Computed properties of In2Al3As2Sb3 (Cm)

The starting structure is that of AlSb (F-43m), with 2/5 of the Al replaced by In and 2/5 of the Sb replaced by As in one ordered arrangement.

Method
Structure relaxed by PBEsol in the program VASP. Also run on that structure: r2SCAN (VASP). Relaxed separately: the machine-learned potential PET-OMat-S.

Computing times, on virtual CPUs of a shared server
Method | k-points | One run
PBEsol (VASP) | 8×8×8 | 3.5 min on 6 CPUs
r2SCAN (VASP) | 8×8×8 | 5.5 min on 12 CPUs
PET-OMat-S | n/a | under 1 s on 1 CPU
One run is the wall time to compute the 10-atom cell from scratch, at fixed geometry with those k-points, plus any analysis of its bands, orbitals and charges, which differs between methods.

Structure
data_In2Al3As2Sb3
_symmetry_space_group_name_H-M 'Cm'
_symmetry_Int_Tables_number 8
_cell_length_a 14.253
_cell_length_b 4.321
_cell_length_c 10.609
_cell_angle_alpha 90
_cell_angle_beta 119.49
_cell_angle_gamma 90
loop_
_atom_site_label
_atom_site_fract_x
_atom_site_fract_y
_atom_site_fract_z
Al1 0.9805 0 0.9723
Al2 0.1984 0 0.8138
Al3 0.4183 0 0.6257
As1 0.7928 0 0.9332
As2 0.006 0 0.7553
In1 0.6075 0 0.4014
In2 0.797 0 0.1853
Sb1 0.5819 0 0.1229
Sb2 0.2171 0 0.5759
Sb3 0.4005 0 0.3641

Stability
At 0 K, PET-OMat-S finds no imaginary vibration in a supercell of 80 atoms.

Properties
Band gap (eV): PBEsol gives 0.41, r2SCAN gives 0.93
Formation energy (eV/atom): PBEsol gives −0.173, PET-OMat-S gives −0.208
Volume per atom (Å³): PBEsol gives 28.43, PET-OMat-S gives 29.53
Bulk modulus (GPa): PET-OMat-S gives 49

In PBEsol the gap is direct; the valence edge is mainly Sb p; the conduction edge is mainly Sb s, As s and Al s.